Relaxed structures: MgZr4Se8

In MgZr4Se8, one Se atom in 16 (site 1 of 3) was replaced by S, Te or I. All runs used one cell of 26 atoms, in which the atoms and the lattice relaxed.

MgZr4Se8 (C2/m), relaxed in r2SCAN (VASP):
{"group": "C2/m", "cell": {"a": 13.019, "b": 7.547, "c": 9.172, "beta": 134.68}, "sites": [["Mg", "2a", 0, 0, 0], ["Se", "4i", 0.0347, 0, 0.3295], ["Se", "4i", 0.044, 0.5, 0.3345], ["Se", "8j", 0.2089, 0.2471, 0.1692], ["Zr", "4h", 0, 0.2587, 0.5], ["Zr", "4i", 0.2398, 0.5, 0.994]]}

MgZr4Se8 (C2/m), relaxed in PBEsol (VASP):
{"group": "C2/m", "cell": {"a": 12.811, "b": 7.405, "c": 9.054, "beta": 134.53}, "sites": [["Mg", "2a", 0, 0, 0], ["Se", "4i", 0.0402, 0, 0.7465], ["Se", "4i", 0.0454, 0.5, 0.758], ["Se", "8j", 0.2074, 0.2514, 0.2441], ["Zr", "4h", 0, 0.2587, 0.5], ["Zr", "4i", 0.2426, 0.5, 0.4914]]}

S substituting for Se (site 1 of 3) in MgZr4Se8 (C2/m), 1 in 16, relaxed in r2SCAN (VASP):
26
Lattice="0 -7.5282 0 0.0934 3.7641 6.493 -12.9987 0 -0.0689" pbc="T T T"
Mg -0.002 0 0.018
Se -8.636 0 1.536
Se -11.872 -5.665 1.564
Se -5.346 -5.62 1.56
Se -8.596 -3.764 1.619
Se -2.158 -3.764 1.628
Se -11.872 -1.863 1.564
Se -5.346 -1.908 1.56
Se -2.113 0 1.701
Zr -6.475 0 3.094
Zr -0.008 -3.764 3.174
Zr -9.688 -1.82 3.19
Zr -9.688 1.82 3.19
Zr -3.233 -5.602 3.269
Zr -6.422 -3.764 3.287
Zr -3.233 -1.927 3.269
Zr -12.915 0 3.295
S -4.355 0 4.647
Se -10.794 -3.764 4.755
Se -7.527 -1.852 4.836
Se -10.759 0 4.843
Se -7.527 1.852 4.836
Se -4.291 -3.764 4.898
Se -1.06 -1.898 4.906
Se -1.06 1.898 4.906
Mg -6.294 0 6.4

S substituting for Se (site 1 of 3) in MgZr4Se8 (C2/m), 1 in 16, relaxed in PBEsol (VASP):
26
Lattice="0 -7.3881 0 0.0931 3.694 6.4375 -12.7715 0 -0.071" pbc="T T T"
Mg -0.002 0 0.017
Se -11.653 -5.528 1.516
Se -5.241 -5.546 1.521
Se -11.653 -1.86 1.516
Se -5.241 -1.842 1.521
Se -8.473 0 1.488
Se -8.468 -3.694 1.557
Se -2.105 -3.694 1.587
Se -2.103 0 1.646
Zr -6.369 0 3.102
Zr -3.174 -5.496 3.243
Zr -6.311 -3.694 3.225
Zr -0.002 -3.694 3.185
Zr -3.174 -1.892 3.243
Zr -9.519 -1.787 3.158
Zr -12.686 0 3.226
Zr -9.519 1.787 3.158
S -4.257 0 4.639
Se -10.573 -3.694 4.754
Se -7.409 -1.847 4.824
Se -10.581 0 4.825
Se -7.409 1.847 4.824
Se -4.229 -3.694 4.886
Se -1.05 -1.832 4.894
Se -1.05 1.832 4.894
Mg -6.182 0 6.348

Te substituting for Se (site 1 of 3) in MgZr4Se8 (C2/m), 1 in 16, relaxed in r2SCAN (VASP):
26
Lattice="0 -7.5697 0 0.0052 3.7849 6.5575 -13.1118 0 0.1046" pbc="T T T"
Mg -6.714 -3.785 0.119
Se -2.178 -3.785 1.59
Se -12.008 -5.704 1.715
Se -5.495 -5.662 1.716
Se -12.008 -1.865 1.715
Se -5.495 -1.908 1.716
Se -8.773 0 1.717
Se -2.162 0 1.692
Se -8.749 -3.785 1.815
Zr -3.243 -5.588 3.244
Zr -0.019 -3.785 3.157
Zr -3.243 -1.981 3.244
Zr -6.617 0 3.278
Zr -6.502 -3.785 3.445
Zr -9.845 -1.82 3.365
Zr -13.062 0 3.442
Zr -9.845 1.82 3.365
Se -10.938 -3.785 4.92
Se -4.308 -3.785 4.926
Se -1.058 -1.925 4.878
Se -1.058 1.925 4.878
Se -7.664 -1.886 4.99
Se -10.906 0 5.012
Se -7.664 1.886 4.99
Te -4.289 0 5.097
Mg -13.098 -3.785 6.634

Te substituting for Se (site 1 of 3) in MgZr4Se8 (C2/m), 1 in 16, relaxed in PBEsol (VASP):
26
Lattice="0 -7.4255 0 0.0003 3.7128 6.4982 -12.876 0 0.1134" pbc="T T T"
Mg -6.596 -3.713 0.118
Se -2.138 -3.713 1.547
Se -2.154 0 1.633
Se -11.786 -5.563 1.682
Se -5.387 -5.584 1.666
Se -11.786 -1.862 1.682
Se -5.387 -1.841 1.666
Se -8.606 0 1.683
Se -8.628 -3.713 1.767
Zr -3.188 -5.485 3.216
Zr -0.029 -3.713 3.165
Zr -3.188 -1.941 3.216
Zr -9.67 -1.786 3.346
Zr -6.493 0 3.286
Zr -9.67 1.786 3.346
Zr -6.383 -3.713 3.376
Zr -12.831 0 3.386
Se -10.72 -3.713 4.931
Se -4.242 -3.713 4.913
Se -1.053 -1.855 4.867
Se -1.053 1.855 4.867
Se -7.53 -1.883 4.976
Se -10.724 0 5.008
Se -7.53 1.883 4.976
Te -4.182 0 5.102
Mg -12.868 -3.713 6.587

I substituting for Se (site 1 of 3) in MgZr4Se8 (C2/m), 1 in 16, relaxed in r2SCAN (VASP):
26
Lattice="0 -7.5669 0 -0.023 3.7835 6.5637 -13.1257 0 0.1595" pbc="T T T"
Mg -6.822 -3.783 0.211
Se -2.127 -3.783 1.494
Se -8.896 0 1.725
Se -2.181 0 1.669
Se -12.04 -5.697 1.752
Se -5.507 -5.666 1.787
Se -12.04 -1.87 1.752
Se -5.507 -1.901 1.787
Se -8.779 -3.783 1.936
Zr -3.1 -5.502 3.198
Zr -3.1 -2.065 3.198
Zr -6.841 0 3.232
Zr -13.102 -3.783 3.347
Zr -9.977 -1.834 3.445
Zr -9.977 1.834 3.445
Zr -6.456 -3.783 3.506
Zr -13.107 0 3.481
Se -4.253 -3.783 4.927
Se -1.062 -1.91 4.901
Se -1.062 1.91 4.901
Se -10.942 -3.783 5.05
Se -7.669 -1.862 5.018
Se -7.669 1.862 5.018
Se -10.95 0 5.099
I -4.311 0 5.064
Mg -13.142 -3.783 6.7

I substituting for Se (site 1 of 3) in MgZr4Se8 (C2/m), 1 in 16, relaxed in PBEsol (VASP):
26
Lattice="0 -7.4237 0 -0.0258 3.7119 6.5065 -12.8884 0 0.1647" pbc="T T T"
Mg -6.673 -3.712 0.202
Se -2.08 -3.712 1.466
Se -2.168 0 1.608
Se -11.812 -5.557 1.714
Se -5.399 -5.593 1.74
Se -11.812 -1.866 1.714
Se -5.399 -1.831 1.74
Se -8.731 0 1.69
Se -8.652 -3.712 1.88
Zr -3.061 -5.412 3.173
Zr -3.061 -2.012 3.173
Zr -6.717 0 3.249
Zr -12.861 -3.712 3.356
Zr -6.353 -3.712 3.435
Zr -9.788 -1.797 3.426
Zr -12.864 0 3.426
Zr -9.788 1.797 3.426
Se -4.186 -3.712 4.908
Se -1.056 -1.845 4.884
Se -1.056 1.845 4.884
Se -7.541 -1.865 5.01
Se -7.541 1.865 5.01
Se -10.723 -3.712 5.06
Se -10.769 0 5.095
I -4.219 0 5.054
Mg -12.911 -3.712 6.65
